Relaxed structures: LiNaMoSe4

In LiNaMoSe4, every Na atom was replaced by K or Au. Each began in the structure of LiNaMoSe4, and the atoms and the lattice relaxed within its symmetry.

LiNaMoSe4 (I-4), relaxed in LDA (our DFT code) (doubtful: it relaxed to a cell whose proportions differ from the given one's by over 8%):
{"group": "I-4", "cell": {"a": 5.822, "c": 11.45}, "sites": [["Li", "2a", 0, 0, 0], ["Mo", "2d", 0, 0.5, 0.75], ["Na", "2b", 0, 0, 0.5], ["Se", "8g", 0.2104, 0.2382, 0.8555]]}

LiNaMoSe4 (I-4), relaxed in r2SCAN+rVV10 (VASP):
{"group": "I-4", "cell": {"a": 6.11, "c": 11.315}, "sites": [["Li", "2a", 0, 0, 0], ["Mo", "2d", 0, 0.5, 0.75], ["Na", "2b", 0, 0, 0.5], ["Se", "8g", 0.203, 0.2522, 0.8595]]}

LiKMoSe4 (I-4), unstable to distortion according to a learned potential, relaxed in PBEsol (VASP):
{"group": "I-4", "cell": {"a": 7.1, "c": 10.241}, "sites": [["K", "2b", 0, 0, 0.5], ["Li", "2a", 0, 0, 0], ["Mo", "2d", 0, 0.5, 0.75], ["Se", "8g", 0.146, 0.271, 0.8743]]}

LiKMoSe4 (I-4), unstable to distortion according to a learned potential, relaxed in r2SCAN+rVV10 (VASP):
{"group": "I-4", "cell": {"a": 7.181, "c": 9.843}, "sites": [["K", "2b", 0, 0, 0.5], ["Li", "2a", 0, 0, 0], ["Mo", "2d", 0, 0.5, 0.75], ["Se", "8g", 0.1476, 0.2734, 0.8781]]}

LiAuMoSe4 (I-4), unstable to distortion according to a learned potential, relaxed in PBEsol (VASP):
{"group": "I-4", "cell": {"a": 5.721, "c": 11.108}, "sites": [["Au", "2b", 0, 0, 0.5], ["Li", "2a", 0, 0, 0], ["Mo", "2d", 0, 0.5, 0.75], ["Se", "8g", 0.2437, 0.255, 0.8611]]}

LiAuMoSe4 (I-4), unstable to distortion according to a learned potential, relaxed in LDA (our DFT code):
{"group": "I-4", "cell": {"a": 5.561, "c": 11.051}, "sites": [["Au", "2b", 0, 0, 0.5], ["Li", "2a", 0, 0, 0], ["Mo", "2d", 0, 0.5, 0.75], ["Se", "8g", 0.2458, 0.7521, 0.1401]]}

LiAuMoSe4 (I-4), unstable to distortion according to a learned potential, relaxed in r2SCAN+rVV10 (VASP):
{"group": "I-4", "cell": {"a": 5.719, "c": 11.174}, "sites": [["Au", "2b", 0, 0, 0.5], ["Li", "2a", 0, 0, 0], ["Mo", "2d", 0, 0.5, 0.75], ["Se", "8g", 0.2413, 0.253, 0.8611]]}

LiAuMoSe4 (I-4), unstable to distortion according to a learned potential, relaxed in OFR2 (VASP):
{"group": "I-4", "cell": {"a": 5.745, "c": 11.052}, "sites": [["Au", "2b", 0, 0, 0.5], ["Li", "2a", 0, 0, 0], ["Mo", "2d", 0, 0.5, 0.75], ["Se", "8g", 0.2403, 0.2543, 0.8618]]}
